Relaxed structures: Hf3N4

In Hf3N4, one Hf atom in 12 (site 2 of 2) was replaced by Zr or Lu. All runs used one cell of 28 atoms, in which the atoms and the lattice relaxed.

Hf3N4 (C2/m), relaxed in r2SCAN:
{"group": "C2/m", "cell": {"a": 10.579, "b": 3.201, "c": 5.631, "beta": 105.48}, "sites": [["Hf", "2a", 0, 0, 0], ["Hf", "4i", 0.2272, 0, 0.7262], ["N", "4i", 0.1201, 0.5, 0.8902], ["N", "4i", 0.1547, 0, 0.3401]]}

Zr substituting for Hf (site 2 of 2) in Hf3N4 (C2/m), 1 in 12, relaxed in r2SCAN:
28
Lattice="0 6.4081 0 1.5049 -3.2041 -5.4359 -10.5831 0 0.0161" pbc="T T T"
Hf 1.495 0 -5.425
N 0.067 -1.6 -4.835
N -5.214 0 -4.821
N 0.067 1.6 -4.835
N -5.22 3.204 -4.832
Hf -6.599 -1.6 -3.94
Hf -1.317 0 -3.942
Hf -6.599 1.6 -3.94
Hf -1.312 3.204 -3.943
N -2.66 -1.603 -3.581
N -7.951 0 -3.574
N -2.66 1.603 -3.581
N -7.941 3.204 -3.588
N -1.129 0 -1.845
N -6.412 1.595 -1.842
N -1.126 3.204 -1.844
N -6.412 4.813 -1.842
Hf -7.764 0 -1.476
Hf -2.476 1.602 -1.484
Zr -7.782 3.204 -1.489
Hf -2.476 4.806 -1.484
N -3.853 0 -0.588
N -9.154 1.593 -0.576
N -3.856 3.204 -0.59
N -9.154 4.815 -0.576
Hf 0.001 0 -0.003
Hf -5.291 1.602 0.007
Hf -5.291 4.806 0.007

Zr substituting for Hf (site 2 of 2) in Hf3N4 (C2/m), 1 in 12, relaxed in PBEsol:
28
Lattice="0 6.3741 0 1.4927 -3.1871 -5.4149 -10.5215 0 0.0094" pbc="T T T"
Hf 1.485 0 -5.406
N 0.062 -1.592 -4.815
N -5.188 0 -4.806
N 0.062 1.592 -4.815
N -5.194 3.187 -4.815
Hf -6.565 -1.592 -3.934
Hf -1.312 0 -3.933
Hf -6.565 1.592 -3.934
Hf -1.31 3.187 -3.934
N -2.657 -1.594 -3.566
N -7.917 0 -3.562
N -2.657 1.594 -3.566
N -7.907 3.187 -3.574
N -1.113 0 -1.842
N -6.367 1.587 -1.842
N -1.11 3.187 -1.841
N -6.367 4.787 -1.842
Hf -7.72 0 -1.471
Hf -2.46 1.594 -1.475
Zr -7.732 3.187 -1.482
Hf -2.46 4.78 -1.475
N -3.83 0 -0.591
N -9.099 1.586 -0.582
N -3.832 3.187 -0.593
N -9.099 4.788 -0.582
Hf -0.001 0 -0.001
Hf -5.261 1.594 0.004
Hf -5.261 4.78 0.004

Lu substituting for Hf (site 2 of 2) in Hf3N4 (C2/m), 1 in 12, spin-polarized, relaxed in r2SCAN:
28
Lattice="0 6.4271 0 1.5204 -3.2136 -5.4547 -10.5898 0 0.0445" pbc="T T T"
Hf 1.506 0 -5.433
Hf -9.049 3.214 -5.409
N 0.063 -1.597 -4.847
N -5.182 0 -4.806
N 0.063 1.597 -4.847
N -5.199 3.214 -4.834
Hf -1.313 0 -3.953
Hf -1.303 3.214 -3.956
Hf -6.586 -1.608 -3.93
Hf -6.586 1.608 -3.93
N -2.65 -1.611 -3.584
N -7.948 0 -3.564
N -2.65 1.611 -3.584
N -7.906 3.214 -3.629
N -1.141 0 -1.848
N -6.376 1.556 -1.837
N -1.123 3.214 -1.844
N -6.376 4.872 -1.837
Hf -7.749 0 -1.463
Hf -2.478 1.606 -1.481
Lu -7.829 3.214 -1.457
Hf -2.478 4.821 -1.481
N -3.839 0 -0.572
N -3.851 3.214 -0.577
N -9.188 1.576 -0.525
N -9.188 4.851 -0.525
Hf -5.307 1.61 0.004
Hf -5.307 4.817 0.004

Lu substituting for Hf (site 2 of 2) in Hf3N4 (C2/m), 1 in 12, spin-polarized, relaxed in PBEsol:
28
Lattice="0 6.391 0 1.5078 -3.1955 -5.4351 -10.5262 0 0.0377" pbc="T T T"
Hf 1.497 0 -5.415
Hf -9.002 3.196 -5.395
N 0.059 -1.59 -4.829
N -5.156 0 -4.792
N 0.059 1.59 -4.829
N -5.173 3.196 -4.817
Hf -6.551 -1.598 -3.926
Hf -1.307 0 -3.944
Hf -6.551 1.598 -3.926
Hf -1.3 3.196 -3.947
N -2.646 -1.602 -3.57
N -7.915 0 -3.553
N -2.646 1.602 -3.57
N -7.87 3.196 -3.617
N -1.124 0 -1.845
N -6.331 1.548 -1.838
N -1.108 3.196 -1.841
N -6.331 4.843 -1.838
Hf -7.706 0 -1.459
Hf -2.464 1.597 -1.474
Lu -7.775 3.196 -1.454
Hf -2.464 4.794 -1.474
N -3.817 0 -0.575
N -3.826 3.196 -0.578
N -9.13 1.569 -0.532
N -9.13 4.822 -0.532
Hf -5.275 1.601 0.002
Hf -5.275 4.79 0.002
